Relaxed structures: MoCoPt2

In MoCoPt2, every Mo atom was replaced by Fe, Pd or W. Each began in the structure of MoCoPt2, and the atoms and the lattice relaxed within its symmetry.

FeCoPt2 (P4/mmm), spin-polarized, relaxed in PBEsol (VASP):
{"group": "P4/mmm", "cell": {"a": 3.774, "c": 3.699}, "sites": [["Co", "1c", 0.5, 0.5, 0], ["Fe", "1a", 0, 0, 0], ["Pt", "2e", 0, 0.5, 0.5]]}

WCoPt2 (P4/mmm), spin-polarized, not the ground state, unstable to distortion according to a learned potential, relaxed in PBEsol (VASP):
{"group": "P4/mmm", "cell": {"a": 3.78, "c": 3.888}, "sites": [["Co", "1c", 0.5, 0.5, 0], ["Pt", "2e", 0, 0.5, 0.5], ["W", "1a", 0, 0, 0]]}

FeCoPt2 (P4/mmm), held on the lattice of MoCoPt2, spin-polarized, relaxed in PBEsol (VASP):
{"group": "P4/mmm", "cell": {"a": 3.782, "c": 3.866}, "sites": [["Co", "1c", 0.5, 0.5, 0], ["Fe", "1a", 0, 0, 0], ["Pt", "2e", 0, 0.5, 0.5]]}
